Crystal record: Mo3Al2Cu3 (P-4m2)

Mo3Al2Cu3 was derived from Mo3Pt2Cu3 (P-4m2; itself made from Mo3Pt by substitution) by replacing Pt by Al.

Method
r2SCAN: meta-GGA DFT, gave the structure
HSE06: hybrid DFT, relaxed for itself
PBEsol: plane-wave DFT, relaxed for itself
PET-OMat-S: machine-learned potential, relaxed for itself

Computing times, on virtual CPUs of a shared AMD EPYC server
Method | k-points | One run
r2SCAN | 9×9×5 | 71 s on 1 CPU
PBEsol | 9×9×5 | 42 s on 1 CPU
r2SCAN+SOC | 9×9×5 | 81 s on 2 CPUs
HSE06 | 7×7×4 | 70 s on 4 CPUs
PET-OMat-S | n/a | under 1 s on 1 CPU
One run is the wall time to compute the 8-atom cell from scratch, at fixed geometry with those k-points, plus any analysis of its bands, orbitals and charges, which differs between methods.

A machine-learned potential finds that this structure, once disturbed, distorts and gains at least 12 meV per atom. HSE06 tends to make a metal's bands too wide and its moments too large, so a GGA is often nearer to measurement. The density of states is a broadened average over interpolated bands, and can be 20% or more from the value at the Fermi level itself.

Properties
Method | Formation energy (eV/atom) | Volume per atom (Å³) | Density of states at E_F (states/eV per atom) | Highest phonon at Γ (cm⁻¹)
r2SCAN | 0.056 | 13.93 | 0.55 | n/a
HSE06 | 0.096 | 13.97 | 0.43 | n/a
PBEsol | 0.059 | 13.74 | 0.61 | 339
PET-OMat-S | 0.057 | 14.14 | n/a | 323

It has no band gap in r2SCAN, and the states at the Fermi level are mainly Mo d. It has none in HSE06 either.

Stability
At 0 K, PBEsol finds it unstable against strain. In r2SCAN it is unstable against its elements.

Structure
data_Mo3Al2Cu3
_symmetry_space_group_name_H-M 'P-4m2'
_symmetry_Int_Tables_number 115
_cell_length_a 3.889
_cell_length_b 3.889
_cell_length_c 7.369
_cell_angle_alpha 90
_cell_angle_beta 90
_cell_angle_gamma 90
loop_
_atom_site_label
_atom_site_fract_x
_atom_site_fract_y
_atom_site_fract_z
Cu1 0.5 0 0.2731
Cu2 0.5 0.5 0.5
Mo1 0.5 0.5 0
Mo2 0 0.5 0.2476
Al1 0 0 0
Al2 0 0 0.5